Relaxed structures: Rb2Mn3Se4

One point defect at a time was put into Rb2Mn3Se4: Mn vacancy (site 2 of 2); Se vacancy; Mn-on-Rb antisite. The perfect cell has 36 atoms. Its lattice was held, and the atoms relaxed.

Rb2Mn3Se4 (Ibam), spin-polarized, not the ground state, relaxed in r2SCAN:
{"group": "Ibam", "cell": {"a": 6.214, "b": 11.851, "c": 14.268}, "sites": [["Mn", "4a", 0, 0, 0.25], ["Mn", "8g", 0, 0.273, 0.25], ["Rb", "8j", 0.2358, 0.379, 0], ["Se", "16k", 0.2213, 0.1329, 0.1458]]}

Rb2Mn3Se4 (Ibam), spin-polarized, not the ground state, relaxed in PBEsol:
{"group": "Ibam", "cell": {"a": 6.114, "b": 11.719, "c": 13.947}, "sites": [["Mn", "4a", 0, 0, 0.25], ["Mn", "8g", 0, 0.2713, 0.25], ["Rb", "8j", 0.2359, 0.3785, 0.5], ["Se", "16k", 0.2225, 0.1324, 0.3552]]}

A neutral Mn vacancy (site 2 of 2) in Rb2Mn3Se4 (Ibam), 36-atom cell, spin-polarized, not the ground state, relaxed in r2SCAN:
35
Lattice="-3.1071 5.9256 -7.1339 3.1071 -5.9256 -7.1339 -12.4282 0 0" pbc="T T T"
Se -11.208 -1.532 -12.248
Se -1.405 1.681 -12.189
Se -4.859 -1.593 -12.131
Se -7.527 1.581 -12.123
Mn -0.044 0.016 -10.798
Mn -3.114 -2.736 -10.689
Mn -9.321 2.647 -10.69
Mn -3.109 2.812 -10.712
Mn -6.176 -0.013 -10.612
Se -1.358 -1.571 -9.275
Se -11.133 1.604 -9.277
Se -7.433 -1.563 -9.162
Se -4.793 1.644 -9.227
Rb -10.67 -1.483 -7.418
Rb -7.769 -4.479 -7.202
Rb -1.454 -4.494 -7.164
Rb -4.543 -1.443 -7.144
Rb -7.83 1.386 -7.076
Rb -1.581 1.477 -7.093
Rb -4.776 4.482 -7.097
Rb -11.084 4.415 -6.859
Se -10.877 1.34 -5.132
Se -7.52 -1.61 -5.043
Se -1.389 -1.513 -5.027
Se -4.803 1.55 -4.956
Mn -9.33 -2.614 -3.59
Mn -12.427 0.17 -3.596
Mn -9.493 2.693 -3.574
Mn -2.939 2.73 -3.571
Mn -3.101 -2.646 -3.54
Mn -6.212 -0.026 -3.53
Se -4.891 -1.632 -2.05
Se -11.063 -1.499 -2.131
Se -1.522 1.378 -2.059
Se -7.631 1.555 -2.136

A neutral Mn vacancy (site 2 of 2) in Rb2Mn3Se4 (Ibam), 36-atom cell, spin-polarized, not the ground state, relaxed in PBEsol:
35
Lattice="-3.057 5.8594 -6.9735 3.057 -5.8594 -6.9735 -12.228 0 0" pbc="T T T"
Se -11.02 -1.501 -11.968
Se -4.772 -1.578 -11.869
Se -7.406 1.557 -11.859
Se -1.388 1.662 -11.924
Mn -0.054 0.018 -10.551
Mn -9.172 2.631 -10.452
Mn -3.057 2.801 -10.467
Mn -3.066 -2.728 -10.448
Mn -6.066 -0.014 -10.378
Se -1.349 -1.55 -9.06
Se -10.953 1.583 -9.06
Se -7.319 -1.536 -8.959
Se -4.708 1.62 -9.011
Rb -10.508 -1.467 -7.252
Rb -7.646 -4.424 -7.046
Rb -1.432 -4.437 -7.008
Rb -4.471 -1.435 -6.99
Rb -7.7 1.37 -6.92
Rb -1.555 1.471 -6.919
Rb -4.695 4.431 -6.936
Rb -10.9 4.359 -6.7
Se -10.699 1.321 -5.022
Se -7.404 -1.592 -4.943
Se -1.368 -1.49 -4.918
Se -4.719 1.523 -4.846
Mn -9.182 -2.602 -3.508
Mn -3.048 -2.636 -3.461
Mn -6.112 -0.032 -3.452
Mn -12.225 0.166 -3.512
Mn -9.335 2.677 -3.504
Mn -2.898 2.716 -3.481
Se -10.88 -1.478 -2.071
Se -7.517 1.525 -2.085
Se -4.81 -1.615 -1.994
Se -1.499 1.364 -2.007

A neutral Se vacancy in Rb2Mn3Se4 (Ibam), 36-atom cell, spin-polarized, not the ground state, relaxed in r2SCAN:
35
Lattice="-3.1071 5.9256 -7.1339 3.1071 -5.9256 -7.1339 -12.4282 0 0" pbc="T T T"
Se -7.536 1.635 -12.177
Se -10.997 -1.646 -12.139
Se -1.344 1.562 -12.136
Mn -3.242 -2.731 -10.739
Mn -12.401 -0.047 -10.671
Mn -6.225 -0.041 -10.715
Mn -9.284 2.69 -10.661
Mn -3.049 2.836 -10.72
Mn -9.314 -2.74 -10.55
Se -1.456 -1.613 -9.271
Se -4.784 1.597 -9.32
Se -7.591 -1.548 -9.159
Se -11.024 1.545 -9.15
Rb -10.769 -1.504 -7.15
Rb -4.595 -1.457 -7.183
Rb -7.727 1.425 -7.225
Rb -1.75 1.429 -7.211
Rb -4.707 4.5 -7.159
Rb -7.683 -4.482 -7.089
Rb -1.476 -4.48 -7.095
Rb -11.007 4.545 -7.144
Se -4.882 1.573 -5.074
Se -8.198 4.144 -5.072
Se -7.582 -1.605 -5.035
Se -1.227 -1.361 -5.003
Mn -3.024 -2.59 -3.623
Mn -6.234 0 -3.557
Mn -12.112 0.32 -3.582
Mn -9.669 2.441 -3.587
Mn -3.135 2.64 -3.561
Mn -9.28 -2.715 -3.517
Se -4.795 -1.55 -2.097
Se -10.976 -1.489 -2.079
Se -7.704 1.535 -2.128
Se -1.421 1.537 -2.038

A neutral Se vacancy in Rb2Mn3Se4 (Ibam), 36-atom cell, spin-polarized, not the ground state, relaxed in PBEsol:
35
Lattice="-3.057 5.8594 -6.9735 3.057 -5.8594 -6.9735 -12.228 0 0" pbc="T T T"
Se -10.777 -1.668 -11.91
Se -1.344 1.468 -11.888
Se -7.435 1.607 -11.901
Mn -3.184 -2.728 -10.495
Mn -6.129 -0.029 -10.474
Mn -2.965 2.841 -10.507
Mn -12.163 -0.071 -10.45
Mn -9.147 2.732 -10.423
Mn -9.188 -2.697 -10.285
Se -1.444 -1.581 -9.067
Se -4.66 1.555 -9.133
Se -7.508 -1.514 -8.936
Se -10.815 1.491 -8.949
Rb -7.577 1.437 -7.106
Rb -1.712 1.424 -7.137
Rb -4.506 -1.436 -6.981
Rb -4.618 4.423 -6.998
Rb -10.813 4.478 -7.038
Rb -7.562 -4.436 -6.885
Rb -1.467 -4.425 -6.925
Rb -10.6 -1.469 -6.928
Se -4.802 1.559 -4.996
Se -7.487 -1.554 -4.946
Se -1.23 -1.332 -4.929
Se -8.109 4.057 -4.947
Mn -9.122 -2.793 -3.482
Mn -2.96 -2.619 -3.545
Mn -6.116 -0.005 -3.5
Mn -3.108 2.657 -3.506
Mn -12.171 0.201 -3.357
Mn -9.415 2.57 -3.321
Se -4.674 -1.5 -2.054
Se -10.724 -1.399 -2.117
Se -7.557 1.488 -2.042
Se -1.433 1.577 -1.958

A neutral Mn-on-Rb antisite in Rb2Mn3Se4 (Ibam), 36-atom cell, spin-polarized, not the ground state, relaxed in r2SCAN:
36
Lattice="-3.1071 5.9256 -7.1339 3.1071 -5.9256 -7.1339 -12.4282 0 0" pbc="T T T"
Se -7.629 1.578 -12.162
Se -11.148 -1.417 -12.094
Se -1.359 1.697 -12.145
Mn -3.228 -2.715 -10.785
Mn -9.32 -2.548 -10.764
Mn -6.238 -0.06 -10.802
Mn -3.166 2.81 -10.751
Mn -9.364 2.65 -10.693
Mn -0.08 0.139 -10.588
Se -1.543 -1.49 -9.258
Se -4.82 1.524 -9.313
Se -7.555 -1.587 -9.223
Se -11.083 1.754 -9.016
Se -8.107 4.234 -8.974
Rb -7.493 -4.598 -7.134
Rb -1.611 -4.464 -7.134
Rb -4.496 -1.482 -7.134
Rb -10.82 -1.412 -7.134
Rb -7.418 1.124 -7.134
Rb -1.719 1.63 -7.134
Mn -9.918 3.319 -7.134
Rb -4.739 4.596 -7.134
Se -11.083 1.754 -5.252
Se -8.107 4.234 -5.294
Se -7.555 -1.587 -5.045
Se -1.543 -1.49 -5.01
Se -4.82 1.524 -4.954
Mn -0.08 0.139 -3.68
Mn -9.364 2.65 -3.575
Mn -3.228 -2.715 -3.483
Mn -9.32 -2.548 -3.503
Mn -6.238 -0.06 -3.466
Mn -3.166 2.81 -3.517
Se -11.148 -1.417 -2.174
Se -7.629 1.578 -2.106
Se -1.359 1.697 -2.123

A neutral Mn-on-Rb antisite in Rb2Mn3Se4 (Ibam), 36-atom cell, spin-polarized, not the ground state, relaxed in PBEsol:
36
Lattice="-3.057 5.8594 -6.9735 3.057 -5.8594 -6.9735 -12.228 0 0" pbc="T T T"
Se -7.506 1.538 -11.908
Se -1.342 1.674 -11.887
Se -10.957 -1.388 -11.821
Mn -6.132 -0.066 -10.551
Mn -3.179 -2.714 -10.542
Mn -9.165 -2.54 -10.516
Mn -9.206 2.627 -10.465
Mn -3.118 2.804 -10.513
Mn -0.079 0.145 -10.34
Se -4.729 1.498 -9.098
Se -7.431 -1.571 -8.993
Se -1.536 -1.462 -9.044
Se -10.892 1.739 -8.798
Se -7.972 4.19 -8.762
Rb -7.393 -4.539 -6.973
Rb -1.572 -4.406 -6.973
Rb -4.432 -1.472 -6.973
Rb -10.657 -1.393 -6.973
Rb -7.317 1.128 -6.973
Rb -1.699 1.622 -6.973
Mn -9.765 3.311 -6.973
Rb -4.667 4.523 -6.973
Se -7.972 4.19 -5.185
Se -10.892 1.739 -5.149
Se -7.431 -1.571 -4.954
Se -1.536 -1.462 -4.902
Se -4.729 1.498 -4.849
Mn -0.079 0.145 -3.607
Mn -9.206 2.627 -3.482
Mn -3.179 -2.714 -3.405
Mn -9.165 -2.54 -3.431
Mn -6.132 -0.066 -3.396
Mn -3.118 2.804 -3.434
Se -10.957 -1.388 -2.126
Se -1.342 1.674 -2.06
Se -7.506 1.538 -2.039
